Computed properties of Sb3AlP4 (Pmm2)

Sb3AlP4 was modelled from In3AlAs4 (Pmm2; itself made from InAs by substitution) by replacing In by Sb, then replacing As by P.

VASP relaxed the cell in PBE, with PBE PAW potentials (Al, P, Sb), a 370 eV cutoff, Gaussian smearing of 0.1 eV. A copy was also relaxed with the machine-learned potential MACE-MPA-0.

Computing times, on virtual CPUs of a shared server
Method | k-points | One run
PBE (VASP) | 10×4×9 | 77 s on 1 CPU
TPSS (VASP) | 10×4×9 | 6 min on 1 CPU
MACE-MPA-0 | n/a | under 1 s on 1 CPU
One run is the wall time to compute the 8-atom cell from scratch, at fixed geometry with those k-points, plus any analysis of its bands, orbitals and charges, which differs between methods.

The density of states is a broadened average over interpolated bands, and can be 20% or more from the value at the Fermi level itself. The formation energy's elemental references include orthorhombic P.

The crystal is orthorhombic (Pmm2). Its primitive cell in POSCAR format:
Sb3AlP4
1.0
-3.9223 0 0
0 10.8803 0
0 0 -4.2489
Al P Sb
1 4 3
Direct
0.5 0.5 0.7123
0 0 0.0853
0 0.5 0.0393
0.5 0.7246 0.5757
0.5 0.2754 0.5757
0 0.2617 0.168
0 0.7383 0.168
0.5 0 0.6756

At 0 K, MACE-MPA-0 finds no imaginary vibration in a supercell of 32 atoms.

Formation energy (eV/atom): PBE gives 0.018, MACE-MPA-0 gives 0.011
Volume per atom (Å³): PBE gives 22.67, MACE-MPA-0 gives 22.84
Bulk modulus (GPa): MACE-MPA-0 gives 44
Density of states within 0.4 eV of E_F (states/eV per atom): PBE gives 0.21

It has no band gap in PBE, and the states at the Fermi level are mainly P p and Sb p.